Orthorhombic Hf4ZrCN4 from first principles

Hf4ZrCN4 was built from Hf4ZrN5 (Immm; itself made from HfN by substitution) by replacing 20% of the N by C in an ordered pattern.

How was it computed?
r2SCAN: meta-GGA DFT (VASP), gave the structure
PET-MAD-S 1.6: machine-learned potential, relaxed for itself

Computing times, on virtual CPUs of a shared Intel Xeon server
Method | k-points | One run
r2SCAN (VASP) | 9×9×9 | not given
r2SCAN (GPAW) | 9×9×9 | 43 min on 8 CPUs
PET-MAD-S 1.6 | n/a | under 1 s on 1 CPU
One run is the wall time to compute the 10-atom cell from scratch, at fixed geometry with those k-points, plus any analysis of its bands, orbitals and charges, which differs between methods.

The density of states is a broadened average over interpolated bands, and can be 20% or more from the value at the Fermi level itself.

Where are the atoms?
The crystal is orthorhombic, Imm2 (No. 44), with a = 3.222 Å, b = 4.550 Å, c = 16.096 Å. Its sites are C 2b (1/2, 0, 0.1024); N 2b (1/2, 0, 0.4991), 2b (0, 1/2, 0.3954), 2b (1/2, 0, 0.3019), 2b (0, 1/2, 0.2012); Zr 2a (0, 0, 0.0009); Hf 2a (0, 0, 0.5996), 2a (0, 0, 0.4009), 2a (0, 0, 0.7999), 2a (0, 0, 0.1988).

What does the calculation predict?
Property | r2SCAN | PET-MAD-S 1.6
Volume per atom (Å³) | 11.80 | 11.94
Bulk modulus (GPa) | n/a | 217
Density of states within 0.4 eV of E_F (states/eV per atom) | 0.27 | n/a

It has no band gap in r2SCAN, and the states at the Fermi level are mainly Hf d.

What is known of its stability?
At 0 K, PET-MAD-S 1.6 finds no imaginary vibration in a supercell of 80 atoms. Its r2SCAN energy of mixing from Hf4ZrN5 and Hf4ZrC5 in the Immm structure is −31 meV/atom.